Crystal record: Na2TaNbO6 (C2/c)

This crystal was derived from Li2TaNbO6 (C2; itself made from LiNbO3 by substitution) by rearranging the Nb and Ta atoms into a pattern of space group C2/c, then replacing Li by Na.

VASP relaxed the cell in PBE, with PBE PAW potentials (O, Na_pv, Nb_sv, Ta_pv), a 520 eV cutoff, Gaussian smearing of 0.02 eV. That geometry also served for the hybrid HSE06@PBE (GPAW). A copy was also relaxed with the machine-learned potential MACE-MPA-0.

Computing times, on virtual CPUs of a shared server
Method | k-points | One run
PBE (VASP) | 5×5×2 | not given
HSE06@PBE (GPAW) | 3×3×1 | 2.2 min on 6 CPUs
MACE-MPA-0 | n/a | under 1 s on 1 CPU
One run is the wall time to compute the 20-atom cell from scratch, at fixed geometry with those k-points, plus any analysis of its bands, orbitals and charges, which differs between methods.

Method | Band gap (eV) | Formation energy (eV/atom) | Volume per atom (Å³) | Harmonic-mean hole mass (m_e)
PBE | 3.86 | −2.562 | 13.99 | 2.46
HSE06@PBE | 5.83 | n/a | n/a | n/a
MACE-MPA-0 | n/a | −2.646 | 14.10 | n/a

In PBE the gap is indirect; the valence edge is mainly O p; the conduction edge is mainly Nb d.

At 0 K, MACE-MPA-0 finds it unstable against strain.

The crystal is monoclinic, C2/c (No. 15), with a = 5.207 Å, b = 9.726 Å, c = 11.277 Å, β = 101.6°. Its sites are Na 8f (0.002, 0.353, 0.0011); O 8f (0.324, 0.498, 0.1537), 8f (0.246, 0.206, 0.1442), 8f (0.254, 0.290, 0.3551); Nb 4e (0, 0.162, 3/4); Ta 4e (0, 0.157, 1/4). Ta has 6 O at 1.98 to 2.05 Å; Nb has 6 O at 1.97 to 2.05 Å.